Au4Co3IrTe8 (R-3m)

This crystal was built from AgIrTe2 (R-3m) by replacing 75% of the Ir by Co in an ordered pattern, then replacing Ag by Au.

The geometry is from r2SCAN (our DFT code, 500 eV cutoff) under symmetry constraints. Values from PBEsol (our DFT code) and the machine-learned potential SevenNet-l3i5 follow a separate relaxation.

Computing times, on virtual CPUs of a shared AMD EPYC server
Method | k-points | One run
r2SCAN (our DFT code) | 5×5×5 | 96 s on 2 CPUs
r2SCAN (VASP) | 5×5×5 | not given
PBEsol (our DFT code) | 5×5×5 | 82 s on 1 CPU
r2SCAN-L (VASP) | 5×5×5 | not given
r2SCAN+rVV10 (our DFT code) | 5×5×5 | 49 s on 2 CPUs
HSE06 (our DFT code) | 5×5×5 | 58 s on 16 CPUs
SevenNet-l3i5 | n/a | under 1 s on 1 CPU
PBEsol+DMFT (w2dynamics) | 6×6×6 | not given
One run is the wall time to compute the 16-atom cell from scratch, at fixed geometry with those k-points, plus any analysis of its bands, orbitals and charges, which differs between methods. DMFT's k-points and times are for primitive cells, which can have fewer atoms, and one run covers its bands and all the iterations of its loop.

A machine-learned potential finds that this structure, once disturbed, distorts and gains at least 11 meV per atom. The properties listed below are for a state with no moment on Co. The density of states is a broadened average over interpolated bands, and can be 20% or more from the value at the Fermi level itself.

Property | r2SCAN | PBEsol | SevenNet-l3i5
Formation energy (eV/atom) | −0.093 | −0.041 | −0.101
Volume per atom (Å³) | 25.25 | 24.38 | 25.91
Bulk modulus (GPa) | n/a | 78 | 75
Density of states within 0.4 eV of E_F (states/eV per atom) | 0.28 | 0.40 | n/a
Shear modulus (GPa) | n/a | 20 | 13
Debye temperature from elasticity (K) | n/a | 169 | 139
Highest phonon at Γ (cm⁻¹) | n/a | 265 | 234

It has no band gap in r2SCAN, and the states at the Fermi level are mainly Te p and Co d. Dynamical mean-field theory (PBEsol+DMFT in w2dynamics; U = 7.3 eV and J = 0.88 eV on Co d; a static U of 2 eV on Te p) describes the paramagnet at 600 K. Such results depend on U and J, and some true Mott insulators stay metals. The paramagnet is a Fermi liquid. It has a mass enhancement of 1.2 and no large unscreened d moment.

At 0 K, PBEsol finds it unstable, with imaginary vibration at the zone centre (down to 38i cm⁻¹).

Trigonal, R-3m (No. 166, hexagonal axes), with a = 7.747 Å, c = 23.325 Å
Au 9d (0, 1/2, 1/2), 3b (0, 0, 1/2)
Te 18h (0.3421, 0.1710, 0.0556), 6c (0, 0, 0.3886)
Co 9e (0, 1/2, 0)
Ir 3a (0, 0, 0)